Trigonal RuIr6Ag3 from first principles

RuIr6Ag3 was derived from RuCo6Ag3 (P3m1; itself made from Co by substitution) by replacing Co by Ir.

Our DFT code relaxed the cell in r2SCAN, with our DFT code's soft PAW datasets, plane waves to 500 eV, Gaussian smearing of 0.1 eV. That geometry also served for the hybrid HSE06 (our DFT code). A copy was also relaxed with the machine-learned potential MACE-MPA-0.

Computing times, on virtual CPUs of a shared AMD EPYC server
Method | k-points | One run
r2SCAN (our DFT code) | 13×13×2 | 2 min on 1 CPU
r2SCAN (VASP) | 13×13×2 | not given
r2SCAN (our DFT code, second run) | 13×13×2 | 89 s on 1 CPU
HSE06 (our DFT code) | 12×12×2 | 3.1 min on 8 CPUs
MACE-MPA-0 | n/a | under 1 s on 1 CPU
PBEsol+DMFT (w2dynamics) | 14×14×2 | not given
One run is the wall time to compute the 10-atom cell from scratch, at fixed geometry with those k-points, plus any analysis of its bands, orbitals and charges, which differs between methods. DMFT's k-points and times are for primitive cells, which can have fewer atoms, and one run covers its bands and all the iterations of its loop.

HSE06 tends to make a metal's bands too wide and its moments too large, so a GGA is often nearer to measurement. The density of states is a broadened average over interpolated bands, and can be 20% or more from the value at the Fermi level itself.

The crystal is trigonal (P3m1). Its primitive cell in extended XYZ format, in Å:
10
Lattice="2.3768 0 -1.3723 -2.3768 0 -1.3723 0 22.9428 0" pbc="T T T"
Ir 0.792 3.77 -1.372
Ir 0.792 8.001 -1.372
Ir -0.792 10.203 -1.372
Ir 0.792 12.363 -1.372
Ir 0.792 17.236 -1.372
Ir -0.792 19.351 -1.372
Ru -0.792 5.878 -1.372
Ag -0.792 1.32 -1.372
Ag -0.792 14.798 -1.372
Ag 0.792 21.794 -1.372

At 0 K, MACE-MPA-0 finds no imaginary vibration in a supercell of 40 atoms. In r2SCAN it is unstable against its elements.

Property | r2SCAN | HSE06 | MACE-MPA-0
Formation energy (eV/atom) | 0.161 | n/a | 0.169
Volume per atom (Å³) | 14.97 | n/a | 15.22
Bulk modulus (GPa) | n/a | n/a | 223
Density of states at E_F (states/eV per atom) | 0.80 | 0.62 | n/a

It has no band gap in r2SCAN, and the states at the Fermi level are mainly Ir d. It has none in HSE06 either. Dynamical mean-field theory (PBEsol+DMFT in w2dynamics; U = 4.7 eV and J = 0.62 eV on Ru d) describes the paramagnet at 600 K. Such results depend on U and J. The paramagnet is a Fermi liquid. It has a mass enhancement of 1.0 and no large unscreened d moment.